TiCr2RuC2 (P63/mmc)

TiCr2RuC2 was built from TiCr2AlC2 (P63/mmc) by replacing Al by Ru.

How was it computed?
Structure relaxed by PBEsol in our DFT code. Relaxed separately: the hybrid HSE06 (our DFT code), the machine-learned potential PET-OMat-S and the hybrid HSEsol (our DFT code).

Computing times, on virtual CPUs of a shared AMD EPYC server
Method | k-points | One run
PBEsol (our DFT code) | 12×12×2 | 33 s on 1 CPU
r2SCAN (VASP) | 12×12×2 | not given
HSE06 (our DFT code) | 11×11×2 | 50 s on 6 CPUs
HSEsol (our DFT code) | 11×11×2 | 48 s on 6 CPUs
PET-OMat-S | n/a | under 1 s on 1 CPU
PBEsol+DMFT (w2dynamics) | 18×18×2 | not given
One run is the wall time to compute the 12-atom cell from scratch, at fixed geometry with those k-points, plus any analysis of its bands, orbitals and charges, which differs between methods. DMFT's k-points and times are for primitive cells, which can have fewer atoms, and one run covers its bands and all the iterations of its loop.

The properties listed below are for a state with no moment on Cr. The formation energy's elemental references include diamond-cubic C. HSE06 tends to make a metal's bands too wide and its moments too large, so a GGA is often nearer to measurement. HSEsol tends to make a metal's bands too wide and its moments too large, so a GGA is often nearer to measurement. HSEsol is HSE06's screened hybrid on PBEsol in place of PBE. The density of states is a broadened average over interpolated bands, and can be 20% or more from the value at the Fermi level itself. A review of the runs doubts the formation energy from HSE06 (our DFT code), HSEsol (our DFT code) and r2SCAN (VASP), as a missing or small moment may come from starting with too little spin, or none.

Where are the atoms?
Hexagonal, P63/mmc (No. 194), with a = 2.831 Å, c = 17.707 Å
C 4f (2/3, 1/3, 0.0756)
Ru 2b (0, 0, 1/4)
Ti 2a (0, 0, 0)
Cr 4f (1/3, 2/3, 0.1340)

What does the calculation predict?
Property | Method and value
Formation energy (eV/atom) | PBEsol gives −0.308, HSE06 gives 0.095, PET-OMat-S gives −0.298
Volume per atom (Å³) | PBEsol gives 10.24, HSE06 gives 10.18, PET-OMat-S gives 10.58, HSEsol gives 9.97
Bulk modulus (GPa) | PBEsol gives 284, PET-OMat-S gives 261
Density of states within 0.4 eV of E_F (states/eV per atom) | PBEsol gives 0.78, HSE06 gives 0.60, HSEsol gives 0.58
Shear modulus (GPa) | PBEsol gives 129, PET-OMat-S gives 112
Debye temperature from elasticity (K) | PBEsol gives 637, PET-OMat-S gives 598

It has no band gap in PBEsol, and the states at the Fermi level are mainly Cr d. It has none in HSE06 or HSEsol either. Dynamical mean-field theory (PBEsol+DMFT in w2dynamics; U = 4.5 eV and J = 0.7 eV on Cr d; U = 4.7 eV and J = 0.62 eV on Ru d; U = 3.7 eV and J = 0.57 eV on Ti d) describes the paramagnet at 600 K. Such results depend on U and J. The paramagnet is a Fermi liquid. It has a mass enhancement of 1.3 and no large unscreened d moment.

What is known of its stability?
At 0 K, PET-OMat-S finds no imaginary vibration in a supercell of 48 atoms.